Relaxed structures: HfVO4

In HfVO4, one O atom in 24 (site 1 of 4) was replaced by N, P or S. All runs used one cell of 36 atoms, in which the atoms and the lattice relaxed.

HfVO4 (C2/m), spin-polarized, relaxed in r2SCAN:
{"group": "C2/m", "cell": {"a": 12.702, "b": 3.855, "c": 6.657, "beta": 107.42}, "sites": [["Hf", "4i", 0.1054, 0, 0.2094], ["O", "4i", 0.0605, 0, 0.8789], ["O", "4i", 0.1285, 0, 0.5344], ["O", "4i", 0.1539, 0.5, 0.2324], ["O", "4i", 0.2344, 0.5, 0.8583], ["V", "4i", 0.1945, 0, 0.7925]]}

HfVO4 (started in C2/m), spin-polarized, relaxed in HSE12:
{"group": "P-1", "cell": {"a": 3.853, "b": 6.618, "c": 6.625, "alpha": 106.37, "beta": 90.07, "gamma": 106.91}, "sites": [["Hf", "2i", 0.1055, 0.2099, 0.2098], ["O", "2i", 0.0604, 0.1222, 0.8794], ["O", "2i", 0.1313, 0.2603, 0.5377], ["O", "2i", 0.2654, 0.5304, 0.1415], ["O", "2i", 0.3458, 0.6928, 0.7685], ["V", "2i", 0.1953, 0.3915, 0.7932]]}

N substituting for O (site 1 of 4) in HfVO4 (C2/m), 1 in 24, spin-polarized, relaxed in r2SCAN:
36
Lattice="-1.9832 -3.8364 6.3724 4.3806 1.9171 6.3361 -6.3633 5.7529 0.0348" pbc="T T T"
Hf -5.43 5.757 1.389
O -4.85 3.828 1.494
O -2.537 0.014 2.986
O -2.539 3.797 2.96
O 0.666 0.001 3.398
O -3.528 1.924 4.892
O -3.396 5.754 4.891
Hf -2.96 0.001 5.031
V 0.884 3.817 5.034
Hf -2.912 3.856 5.034
V 0.74 -0.002 5.091
V -5.489 1.935 5.059
O -5.114 -0.001 5.47
N -0.898 0.003 5.52
O 1.266 1.864 5.451
O -5.103 3.888 5.475
O -7.334 1.943 5.647
O -0.98 3.801 5.599
O -2.979 0.003 7.123
O 3.378 1.932 7.121
O -2.993 3.816 7.138
O 1.119 3.824 7.229
O 1.133 0.004 7.289
O -5.238 1.921 7.294
V -4.861 -0.003 7.701
Hf -1.051 0 7.72
V 1.514 1.917 7.687
V -4.848 3.837 7.73
Hf -1.06 3.83 7.689
O -0.462 -1.91 7.851
O -0.469 1.915 7.876
O -4.508 3.86 9.358
O -1.446 -0.024 9.77
O -1.438 3.856 9.76
O 0.859 -0.009 11.227
Hf 1.48 -1.942 11.393

N substituting for O (site 1 of 4) in HfVO4 (C2/m), 1 in 24, spin-polarized, relaxed in PBEsol:
36
Lattice="-1.9829 -3.8216 6.3529 4.3656 1.9098 6.3123 -6.3484 5.7312 0.0394" pbc="T T T"
Hf -5.414 5.734 1.395
O -4.831 3.814 1.483
O -2.549 0.011 2.978
O -2.552 3.787 2.96
O 0.662 0.001 3.381
O -3.529 1.914 4.893
O -3.421 5.733 4.89
Hf -2.95 0 5.013
Hf -2.915 3.838 5.017
V 0.868 3.807 5.024
V 0.743 -0.001 5.081
V -5.487 1.923 5.061
O 1.252 1.873 5.438
O -5.116 0 5.461
N -0.91 0.002 5.505
O -5.099 3.857 5.467
O -7.319 1.933 5.626
O -0.981 3.792 5.575
O -2.986 0 7.115
O 3.364 1.929 7.099
O -2.992 3.8 7.125
O 1.12 3.813 7.212
O 1.139 0.002 7.254
O -5.223 1.914 7.278
V 1.514 1.911 7.643
V -4.843 -0.004 7.668
Hf -1.049 0 7.683
V -4.833 3.822 7.694
Hf -1.056 3.816 7.669
O -0.453 -1.903 7.816
O -0.463 1.907 7.836
O -4.513 3.844 9.333
O -1.438 -0.02 9.733
O -1.426 3.836 9.729
O 0.841 -0.007 11.196
Hf 1.462 -1.929 11.351

N substituting for O (site 1 of 4) in HfVO4 (C2/m), 1 in 24, spin-polarized, relaxed in HSE06:
36
Lattice="-1.9614 -3.8431 6.3605 4.3902 1.9206 6.3424 -6.3511 5.7632 0.0168" pbc="T T T"
Hf -5.419 5.766 1.371
O -4.839 3.835 1.479
O -2.535 3.805 2.93
O -2.546 0.012 2.958
O 0.69 0.003 3.415
O -3.503 1.929 4.88
O -3.358 5.763 4.881
Hf -2.945 0.002 5.017
V -5.452 1.941 5.04
V 0.911 3.821 5.038
Hf -2.888 3.866 5.023
V 0.755 -0.002 5.091
O -5.081 -0.002 5.45
N -0.862 0.003 5.505
O 1.283 1.867 5.452
O -5.074 3.897 5.453
O -7.299 1.948 5.625
O -0.956 3.808 5.593
O -2.949 0.004 7.1
O 3.386 1.931 7.124
O -2.973 3.826 7.121
O 1.133 3.832 7.226
O 1.142 0.004 7.286
O -5.213 1.924 7.273
V -4.843 -0.002 7.679
Hf -1.03 0 7.717
V 1.517 1.919 7.679
V -4.833 3.844 7.706
Hf -1.041 3.837 7.677
O -0.447 -1.914 7.835
O -0.453 1.919 7.856
O -4.494 3.868 9.318
O -1.394 -0.021 9.775
O -1.395 3.858 9.763
O 0.893 -0.01 11.228
Hf 1.513 -1.948 11.389

N substituting for O (site 1 of 4) in HfVO4 (C2/m), 1 in 24, spin-polarized, relaxed in HSE12:
36
Lattice="-1.9574 -3.8377 6.3452 4.3835 1.918 6.3278 -6.3404 5.7551 0.0162" pbc="T T T"
Hf -5.413 5.758 1.371
O -4.829 3.83 1.473
O -2.541 0.012 2.946
O -2.531 3.801 2.919
O 0.694 0.003 3.411
O -3.498 1.926 4.87
O -3.354 5.755 4.875
Hf -2.939 0.002 4.999
V -5.441 1.939 5.032
V 0.911 3.815 5.032
Hf -2.881 3.861 5.006
V 0.754 -0.002 5.083
O -5.071 -0.002 5.439
O 1.281 1.865 5.442
O -5.065 3.89 5.443
N -0.855 0.003 5.49
O -7.286 1.945 5.611
O -0.953 3.803 5.581
O -2.944 0.005 7.081
O 3.379 1.929 7.107
O -2.969 3.82 7.103
O 1.132 3.827 7.207
O 1.141 0.004 7.267
O -5.203 1.921 7.252
V -4.835 -0.002 7.656
Hf -1.03 0 7.706
V 1.514 1.916 7.656
V -4.826 3.839 7.682
Hf -1.042 3.832 7.664
O -0.445 -1.912 7.813
O -0.451 1.917 7.834
O -4.488 3.861 9.29
O -1.39 3.853 9.744
O -1.39 -0.021 9.756
O 0.892 -0.01 11.203
Hf 1.513 -1.946 11.357

P substituting for O (site 1 of 4) in HfVO4 (C2/m), 1 in 24, spin-polarized, relaxed in r2SCAN:
36
Lattice="-1.9558 -3.8591 6.3762 4.4979 1.7849 6.3076 -6.645 5.8566 -0.039" pbc="T T T"
O -0.997 0.179 0.857
V -3.094 3.907 1.295
Hf -5.656 5.845 1.312
O -5.07 3.893 1.391
O -2.748 3.907 2.921
O -2.834 0.147 2.956
O 1.233 -0.036 3.384
O -3.7 1.983 4.851
V 0.783 3.663 4.945
Hf -3.321 0.032 5.005
V -5.654 2.021 5.039
Hf -2.992 3.88 5.025
O -3.396 5.83 5.022
P -0.946 -0.643 5.086
V 1.091 -0.084 5.077
O -5.364 0.019 5.41
O 1.328 1.782 5.468
O -5.119 3.905 5.469
O -7.539 2.079 5.591
O -1.073 3.645 5.554
O -3.095 0.063 7.069
O -3.083 3.825 7.136
O -5.426 1.967 7.208
O 1.054 3.774 7.166
O 1.193 -0.058 7.251
V 1.516 1.874 7.613
Hf -1.14 3.738 7.638
Hf -1.118 -0.096 7.653
O -0.523 1.8 7.744
V -5.015 3.898 7.674
O -0.346 -1.952 7.87
O -4.661 3.896 9.306
O -1.583 -0.208 9.692
O -1.485 3.776 9.708
O 0.729 -0.144 11.111
Hf 1.654 -1.95 11.425

P substituting for O (site 1 of 4) in HfVO4 (C2/m), 1 in 24, spin-polarized, relaxed in PBEsol:
36
Lattice="-1.9005 -3.804 6.4221 4.3514 1.5756 6.2357 -6.7173 5.9032 -0.0403" pbc="T T T"
O -0.977 0.301 0.808
Hf -5.726 5.818 1.307
O -5.036 3.914 1.483
O -2.728 3.983 2.929
O -2.663 0.243 2.988
O 0.833 -0.13 3.372
O -3.759 2.006 4.794
V 0.566 3.488 4.843
O -3.72 5.835 4.869
Hf -3.257 0.084 4.993
V -5.715 1.976 5.038
Hf -3.141 3.911 4.99
V 0.941 -0.176 5.067
P -1.07 -1.077 5.251
O -5.336 0.061 5.42
O 1.095 1.68 5.426
O -5.24 3.858 5.45
O -1.233 3.515 5.527
O -7.542 1.912 5.641
O -3.103 0.177 7.068
O 0.941 3.634 7.136
O -3.183 3.894 7.089
O 1.16 -0.136 7.211
O -5.424 2.017 7.255
V 1.448 1.782 7.574
Hf -1.251 3.584 7.6
Hf -1.158 -0.215 7.676
V -4.974 0.147 7.722
V -5.055 3.921 7.678
O -0.563 1.672 7.762
O -0.27 -2.015 8.014
O -4.648 3.929 9.298
O -1.703 3.54 9.638
O -1.793 -0.377 9.651
O 0.529 -0.252 10.931
Hf 1.607 -1.939 11.38

S substituting for O (site 1 of 4) in HfVO4 (C2/m), 1 in 24, spin-polarized, relaxed in r2SCAN:
36
Lattice="-1.9069 -3.8599 6.4134 4.4227 1.6623 6.2801 -6.6937 5.9269 -0.0603" pbc="T T T"
O -0.978 0.264 0.815
Hf -5.704 5.862 1.266
O -5.066 3.933 1.452
O -2.712 0.207 2.947
O -2.736 3.993 2.914
O 0.853 -0.1 3.394
O -3.697 2.009 4.805
V 0.695 3.587 4.902
O -3.601 5.873 4.895
V 1.134 -0.183 5.036
Hf -3.238 0.077 4.987
V -5.674 1.988 5.032
Hf -3.058 3.906 4.997
S -1.058 -0.944 5.299
O -5.304 0.047 5.44
O 1.288 1.755 5.447
O -5.174 3.885 5.427
O -1.154 3.577 5.541
O -7.541 1.933 5.609
O -3.087 0.131 7.074
O -3.135 3.911 7.095
O 1.137 -0.124 7.228
O -5.423 2.01 7.231
O 0.982 3.712 7.151
V 1.465 1.82 7.58
Hf -1.2 3.667 7.62
Hf -1.136 -0.184 7.7
V -4.997 0.107 7.699
O -0.556 1.722 7.744
V -5.046 3.931 7.684
O -0.303 -2.03 8.002
O -4.635 3.939 9.3
O -1.678 -0.297 9.697
O -1.593 3.628 9.677
O 0.665 -0.193 11.005
Hf 1.636 -1.954 11.423

S substituting for O (site 1 of 4) in HfVO4 (C2/m), 1 in 24, spin-polarized, relaxed in PBEsol:
36
Lattice="-1.8984 -3.8357 6.3997 4.382 1.6288 6.2466 -6.6838 5.9137 -0.0517" pbc="T T T"
O -0.973 0.275 0.817
Hf -5.695 5.838 1.278
O -5.034 3.926 1.464
O -2.698 0.22 2.95
O -2.729 3.992 2.913
O 0.782 -0.115 3.382
O -3.704 2.013 4.8
V 0.648 3.552 4.886
O -3.652 5.859 4.869
V 1.084 -0.194 5.028
Hf -3.232 0.085 4.96
V -5.678 1.978 5.037
Hf -3.078 3.904 4.975
S -1.084 -1.007 5.3
O -5.297 0.053 5.428
O 1.236 1.732 5.426
O -5.193 3.87 5.417
O -1.178 3.556 5.517
O -7.523 1.905 5.606
O -3.083 0.146 7.055
O 0.968 3.683 7.119
O -3.146 3.915 7.076
O 1.126 -0.132 7.2
O -5.4 2.013 7.221
V 1.459 1.806 7.533
Hf -1.215 3.637 7.599
Hf -1.141 -0.195 7.68
V -4.963 0.125 7.675
O -0.561 1.703 7.706
V -5.032 3.923 7.656
O -0.289 -2.028 7.987
O -4.633 3.934 9.28
O -1.615 3.585 9.638
O -1.697 -0.317 9.656
O 0.62 -0.208 10.946
Hf 1.614 -1.94 11.377

S substituting for O (site 1 of 4) in HfVO4 (C2/m), 1 in 24, spin-polarized, relaxed in HSE06:
36
Lattice="-1.9009 -3.8727 6.393 4.4622 1.7184 6.3066 -6.6547 5.9148 -0.074" pbc="T T T"
O -0.99 0.218 0.814
Hf -5.672 5.868 1.25
O -5.055 3.929 1.413
O -2.747 0.168 2.913
O -2.743 3.969 2.89
O 0.942 -0.077 3.408
O -3.651 2.002 4.815
V 0.773 3.643 4.935
O -3.51 5.874 4.913
V 1.195 -0.147 5.039
Hf -3.21 0.067 4.984
V -5.613 1.999 5.016
Hf -3 3.9 5
S -1.002 -0.855 5.273
O -5.272 0.041 5.425
O -5.114 3.894 5.419
O 1.342 1.788 5.453
O -1.089 3.629 5.544
O -7.494 1.971 5.575
O -3.065 0.108 7.07
O -3.088 3.898 7.094
O 1.158 -0.101 7.231
O -5.392 1.999 7.21
O 1.025 3.749 7.166
V 1.478 1.841 7.59
Hf -1.15 3.712 7.623
Hf -1.106 -0.153 7.683
V -4.991 0.083 7.67
O -0.525 1.76 7.724
V -5.019 3.926 7.661
O -0.308 -2.015 7.959
O -4.624 3.937 9.265
O -1.564 -0.241 9.719
O -1.486 3.689 9.702
O 0.749 -0.158 11.074
Hf 1.676 -1.948 11.43

S substituting for O (site 1 of 4) in HfVO4 (C2/m), 1 in 24, spin-polarized, relaxed in HSE12:
36
Lattice="-1.8926 -3.865 6.3798 4.4519 1.7059 6.2907 -6.6512 5.9114 -0.0763" pbc="T T T"
O -0.989 0.225 0.81
Hf -5.673 5.86 1.249
O -5.048 3.925 1.408
O -2.738 0.176 2.903
O -2.742 3.967 2.878
O 0.937 -0.084 3.404
O -3.65 2.003 4.804
V 0.766 3.63 4.926
O -3.515 5.868 4.898
V 1.193 -0.152 5.031
Hf -3.201 0.071 4.966
V -5.606 1.998 5.007
Hf -2.998 3.898 4.983
S -1.004 -0.868 5.262
O -5.262 0.045 5.414
O 1.335 1.781 5.44
O -5.111 3.89 5.407
O -1.093 3.616 5.531
O -7.483 1.966 5.564
O -3.059 0.113 7.051
O 1.019 3.737 7.144
O -3.089 3.896 7.074
O 1.158 -0.104 7.211
O -5.384 2 7.191
V -4.982 0.089 7.649
V 1.473 1.834 7.568
Hf -1.156 3.699 7.608
V -5.014 3.924 7.639
Hf -1.108 -0.159 7.671
O -0.524 1.751 7.705
O -0.302 -2.016 7.944
O -4.619 3.936 9.238
O -1.566 -0.246 9.7
O -1.49 3.674 9.681
O 0.742 -0.161 11.043
Hf 1.68 -1.944 11.4
